Relaxed structures: La2Ru3Co

In La2Ru3Co, one La atom in 8 was replaced by Y or Ba. All runs used one cell of 24 atoms, in which the atoms and the lattice relaxed.

La2Ru3Co (R-3m), spin-polarized, relaxed in r2SCAN:
{"group": "R-3m", "cell": {"a": 5.392, "c": 13.163}, "sites": [["Co", "3a", 0, 0, 0], ["La", "6c", 0, 0, 0.3769], ["Ru", "9d", 0, 0.5, 0.5]]}

Y substituting for La in La2Ru3Co (R-3m), 1 in 8, spin-polarized, relaxed in r2SCAN:
{"group": "R3m", "cell": {"a": 10.76, "c": 13.112}, "sites": [["Co", "3a", 0, 0, 0.9986], ["Co", "9b", 0.1686, 0.3372, 0.3338], ["La", "3a", 0, 0, 0.3734], ["La", "9b", 0.1667, 0.3333, 0.9561], ["La", "9b", 0.1672, 0.3345, 0.7109], ["Ru", "9b", 0.0837, 0.1674, 0.1661], ["Ru", "9b", 0.1654, 0.0827, 0.8303], ["Ru", "18c", 0.0008, 0.2447, 0.502], ["Y", "3a", 0, 0, 0.6249]]}

Y substituting for La in La2Ru3Co (R-3m), 1 in 8, spin-polarized, relaxed in PBEsol:
{"group": "R3m", "cell": {"a": 10.584, "c": 12.989}, "sites": [["Co", "3a", 0, 0, 0.9985], ["Co", "9b", 0.1706, 0.3412, 0.3325], ["La", "3a", 0, 0, 0.3733], ["La", "9b", 0.1669, 0.3339, 0.9577], ["La", "9b", 0.1684, 0.3367, 0.7102], ["Ru", "9b", 0.0839, 0.1677, 0.1661], ["Ru", "9b", 0.1661, 0.083, 0.8289], ["Ru", "18c", 0.0012, 0.2466, 0.5029], ["Y", "3a", 0, 0, 0.6247]]}

Ba substituting for La in La2Ru3Co (R-3m), 1 in 8, spin-polarized, relaxed in r2SCAN:
{"group": "R3m", "cell": {"a": 10.792, "c": 13.29}, "sites": [["Ba", "3a", 0, 0, 0.6217], ["Co", "3a", 0, 0, 0.0019], ["Co", "9b", 0.004, 0.502, 0.9998], ["La", "3a", 0, 0, 0.3837], ["La", "9b", 0.0025, 0.5013, 0.3753], ["La", "9b", 0.1668, 0.3336, 0.957], ["Ru", "9b", 0.0831, 0.1662, 0.1671], ["Ru", "9b", 0.1681, 0.0841, 0.8373], ["Ru", "18c", 0.0748, 0.4073, 0.1638]]}

Ba substituting for La in La2Ru3Co (R-3m), 1 in 8, spin-polarized, relaxed in PBEsol:
{"group": "R3m", "cell": {"a": 10.618, "c": 13.123}, "sites": [["Ba", "3a", 0, 0, 0.6235], ["Co", "3a", 0, 0, 0.0015], ["Co", "9b", 0.0089, 0.5044, 0.0004], ["La", "3a", 0, 0, 0.3806], ["La", "9b", 0.0008, 0.5004, 0.6246], ["La", "9b", 0.0046, 0.5023, 0.3741], ["Ru", "9b", 0.0829, 0.1659, 0.1677], ["Ru", "9b", 0.1675, 0.0837, 0.8381], ["Ru", "18c", 0.0771, 0.4095, 0.1633]]}
